Computed properties of TaNb3Cr4B8 (Cm)

TaNb3Cr4B8 was derived from NbMoB2 (Amm2) by replacing Mo by Cr, then replacing 25% of the Nb by Ta in an ordered pattern.

Structure relaxed by r2SCAN in the program VASP. Relaxed separately: PBEsol (GPAW) and the machine-learned potential MACE-MPA-0.

Computing times, on virtual CPUs of a shared Intel Xeon server
Method | k-points | One run
r2SCAN (VASP) | 7×7×6 | not given
PBEsol (GPAW) | 7×7×6 | 3.7 min on 8 CPUs
MACE-MPA-0 | n/a | 1.3 s on 1 CPU
One run is the wall time to compute the 16-atom cell from scratch, at fixed geometry with those k-points, plus any analysis of its bands, orbitals and charges, which differs between methods.

The properties listed below are for a state with no moment on Cr. The density of states is a broadened average over interpolated bands, and can be 20% or more from the value at the Fermi level itself. The k-mesh alone can make changes of about 3% in the density of states, so its trend here is hardly resolved.

data_TaNb3Cr4B8
_symmetry_space_group_name_H-M 'Cm'
_symmetry_Int_Tables_number 8
_cell_length_a 8.894
_cell_length_b 6.065
_cell_length_c 6.272
_cell_angle_alpha 90
_cell_angle_beta 110.98
_cell_angle_gamma 90
loop_
_atom_site_label
_atom_site_fract_x
_atom_site_fract_y
_atom_site_fract_z
B1 0.7824 0 0.1448
B2 0.5323 0 0.6452
B3 0.2822 0 0.1452
B4 0.0324 0 0.6452
B5 0.1952 0.2499 0.203
B6 0.4456 0.2501 0.7031
Ta1 0.9967 0 0.0022
Nb1 0.7471 0 0.5021
Nb2 0.4969 0 0.002
Nb3 0.247 0 0.5022
Cr1 0.4645 0.2503 0.3551
Cr2 0.216 0.2501 0.8578

Property | Method and value
Formation energy (eV/atom) | r2SCAN gives −0.540, MACE-MPA-0 gives −0.569
Volume per atom (Å³) | r2SCAN gives 9.87, PBEsol gives 9.74, MACE-MPA-0 gives 10.04
Bulk modulus (GPa) | MACE-MPA-0 gives 281
Density of states within 0.4 eV of E_F (states/eV per atom) | r2SCAN gives 0.48, PBEsol gives 0.54

It has no band gap in r2SCAN, and the states at the Fermi level are mainly Cr d.

At 0 K, MACE-MPA-0 finds no imaginary vibration in a supercell of 64 atoms.